Hf9V3WP (P63/mmc)

The starting structure is that of Hf9W4As (P63/mmc), with the W on one of its sites replaced by V, and As replaced by P.

VASP relaxed the atoms and the lattice in PBE, with PBE PAW potentials (P, V_pv, Hf_pv, W_sv), a 520 eV cutoff, Gaussian smearing of 0.1 eV and 4×4×3 k-points along the computed cell's own vectors. The spins are collinear and spin–orbit coupling is left out, so no moment has an orbital part. An atom's moment is the part within a sphere round it, so the atoms' moments needn't add up to the cell's.

Computing times, on virtual CPUs of a shared server
Method | k-points | Work | Runs | Total CPU time
PBE (VASP) | 4×4×3 | 1 cell of 28 atoms, relaxed | 4 | 7.8 h
A total includes any relaxation, mostly from another method's geometry, and further runs for band edges, spin states, other properties or references, whose cells and meshes can differ.

The PBE formation energy is against the pure elements, each relaxed by the same method, and has no fitted corrections. In a test on known compounds, such values lay typically 0.05 eV per atom from measured enthalpies, and over 0.18 in one case of ten. It doesn't show whether the crystal is stable against other compounds.

The crystal is hexagonal (P63/mmc). Its 28-atom cell in fractional coordinates:
a, b, c = 8.56, 8.56, 8.539 Å; α, β, γ = 90°, 90°, 120°
P 0.6667 0.3333 0.75
P 0.3333 0.6667 0.25
V 0.7835 0.8917 0.75
V 0.2165 0.1083 0.25
V 0.1083 0.8917 0.75
V 0.1083 0.2165 0.75
V 0.8917 0.7835 0.25
V 0.8917 0.1083 0.25
Hf 0.3948 0.1974 0.5484
Hf 0.6052 0.8026 0.0484
Hf 0.8026 0.1974 0.5484
Hf 0.8026 0.6052 0.5484
Hf 0.1974 0.3948 0.0484
Hf 0.1974 0.8026 0.0484
Hf 0.6052 0.8026 0.4516
Hf 0.1974 0.3948 0.4516
Hf 0.1974 0.8026 0.4516
Hf 0.8026 0.1974 0.9516
Hf 0.8026 0.6052 0.9516
Hf 0.3948 0.1974 0.9516
Hf 0.079 0.5395 0.75
Hf 0.921 0.4605 0.25
Hf 0.4605 0.5395 0.75
Hf 0.4605 0.921 0.75
Hf 0.5395 0.079 0.25
Hf 0.5395 0.4605 0.25
W 0 0 0.5
W 0 0 0

Spin moments in μB, in the same order of atoms:
PBE: 0.00 0.00 0.00 0.00 0.00 0.00 0.00 0.00 0.00 0.00 0.00 0.00 0.00 0.00 0.00 0.00 0.00 0.00 0.00 0.00 0.00 0.00 0.00 0.00 0.00 0.00 0.00 0.00

Net spin moment of the 28-atom cell: PBE gives 0.00 μB
Formation energy: PBE gives −0.239 eV/atom
Volume: PBE gives 19.35 Å³ per atom

In PBE the state given has no atom with a moment of 0.1 μB or more, and no gap or one of under 0.1 eV. Its spins started with sizes of 2.5 μB on V. The crystal was first relaxed from a start with parallel spins, and two other patterns of signs were then tried at that geometry. Both ended with much the same moments as the first. An order that wasn't tried may lie lower. The relaxation kept the symmetry of the atoms and their starting spins. Any distortions of under 0.02 Å were then averaged out.